Relaxed structures: LaMo6S8

One point defect at a time was put into LaMo6S8: Mo vacancy; La interstitial. The perfect cell has 30 atoms. Its lattice was held, and the atoms relaxed.

LaMo6S8 (R-3), relaxed in r2SCAN:
{"group": "R-3", "cell": {"a": 9.201, "c": 11.552}, "sites": [["La", "3a", 0, 0, 0], ["Mo", "18f", 0.0153, 0.8419, 0.4045], ["S", "6c", 0, 0, 0.2447], ["S", "18f", 0.0038, 0.6276, 0.2508]]}

A neutral Mo vacancy in LaMo6S8 (R-3), 30-atom cell, relaxed in r2SCAN:
29
Lattice="4.6005 -7.9682 0 4.6005 7.9682 0 0 5.3122 7.7013" pbc="T T T"
La 4.547 7.873 0.031
Mo 3.748 -3.928 0.803
Mo 6.139 -2.759 0.842
Mo 3.944 -1.288 0.838
S 5.782 -5.27 0.918
S 1.757 -2.368 0.95
S 6.271 -0.315 0.96
S 4.572 2.674 1.012
S 7.539 2.96 2.821
S 3.426 -0.044 2.918
S 2.853 5.025 2.941
S 4.597 8.021 2.881
Mo 5.266 -4.042 3.014
Mo 3.076 -2.575 3.041
Mo 5.462 -1.398 3.054
La 4.682 2.621 3.864
Mo 3.724 6.772 4.664
Mo 6.09 7.892 4.666
S 6.374 0.277 4.801
S 1.708 2.307 4.803
S 5.744 5.354 4.787
S 4.585 -2.682 4.883
S 4.626 2.67 6.679
S 2.9 5.66 6.746
S 7.444 7.659 6.74
Mo 3.071 8.12 6.848
S 3.444 10.561 6.787
Mo 5.238 6.616 6.853
Mo 5.46 9.236 6.861

A neutral Mo vacancy in LaMo6S8 (R-3), 30-atom cell, relaxed in PBE:
29
Lattice="4.5975 -7.963 0 4.5975 7.963 0 0 5.3087 7.7142" pbc="T T T"
La 4.534 7.858 0.028
Mo 3.725 -3.931 0.793
Mo 6.156 -2.765 0.826
Mo 3.943 -1.27 0.826
S 5.77 -5.259 0.929
S 1.759 -2.358 0.963
S 6.275 -0.323 0.968
S 4.571 2.666 1.018
S 7.535 2.967 2.828
S 3.434 -0.043 2.911
S 2.847 5.02 2.939
S 4.6 8.008 2.875
Mo 5.264 -4.05 3.031
Mo 3.058 -2.559 3.06
Mo 5.478 -1.379 3.072
La 4.667 2.631 3.868
Mo 3.709 6.76 4.66
Mo 6.105 7.872 4.663
S 6.376 0.296 4.81
S 1.7 2.3 4.805
S 5.731 5.34 4.809
S 4.588 -2.674 4.891
S 4.624 2.666 6.688
S 7.439 7.637 6.748
S 2.891 5.661 6.752
S 3.448 10.557 6.791
Mo 5.233 6.591 6.879
Mo 3.049 8.123 6.876
Mo 5.474 9.235 6.883

A neutral La interstitial in LaMo6S8 (R-3), 30-atom cell, relaxed in r2SCAN:
31
Lattice="4.6005 -7.9682 0 4.6005 7.9682 0 0 5.3122 7.7013" pbc="T T T"
La 8.916 0.25 0.078
Mo 3.79 -3.856 0.712
S 1.81 -2.265 0.801
S 5.783 -5.211 0.876
Mo 6.201 -2.729 0.859
Mo 4.031 -1.232 0.857
S 4.777 2.894 0.985
S 6.308 -0.275 1.057
S 7.552 2.939 2.746
S 4.48 7.738 2.817
Mo 5.228 -4.072 2.945
Mo 3.058 -2.575 2.942
S 3.475 -0.094 2.927
S 2.849 4.929 2.998
Mo 5.469 -1.448 3.091
La 4.946 2.412 3.722
S 1.645 1.965 4.3
Mo 6.081 7.654 4.576
Mo 3.909 9.285 4.592
Mo 3.684 6.676 4.824
S 4.501 -2.729 4.879
S 6.334 0.238 4.898
S 5.69 5.232 4.86
La 2.335 3.988 5.749
S 2.922 -0.231 6.606
S 4.759 2.735 6.625
S 3.565 10.711 6.646
Mo 5.573 9.269 6.679
Mo 5.347 6.659 6.912
Mo 3.175 8.29 6.928
S 3.009 6.011 7.205

A neutral La interstitial in LaMo6S8 (R-3), 30-atom cell, relaxed in PBE:
31
Lattice="4.5975 -7.963 0 4.5975 7.963 0 0 5.3087 7.7142" pbc="T T T"
La 8.902 0.243 0.074
Mo 3.772 -3.862 0.695
S 1.813 -2.253 0.807
Mo 4.03 -1.212 0.845
S 5.768 -5.211 0.884
Mo 6.217 -2.736 0.854
S 4.788 2.892 0.983
S 6.313 -0.288 1.072
S 7.537 2.95 2.737
S 4.464 7.733 2.825
S 3.484 -0.09 2.925
Mo 5.222 -4.089 2.964
Mo 3.036 -2.565 2.954
S 2.843 4.915 2.999
Mo 5.48 -1.439 3.114
La 4.949 2.418 3.733
S 1.656 1.951 4.312
Mo 6.088 7.633 4.567
Mo 3.904 9.301 4.589
Mo 3.659 6.665 4.827
S 4.486 -2.73 4.883
S 6.332 0.256 4.922
S 5.665 5.221 4.875
La 2.331 3.986 5.759
S 2.919 -0.249 6.601
S 4.768 2.736 6.64
S 3.586 10.712 6.65
Mo 5.592 9.27 6.696
Mo 5.347 6.633 6.934
Mo 3.163 8.301 6.956
S 2.996 6.02 7.212
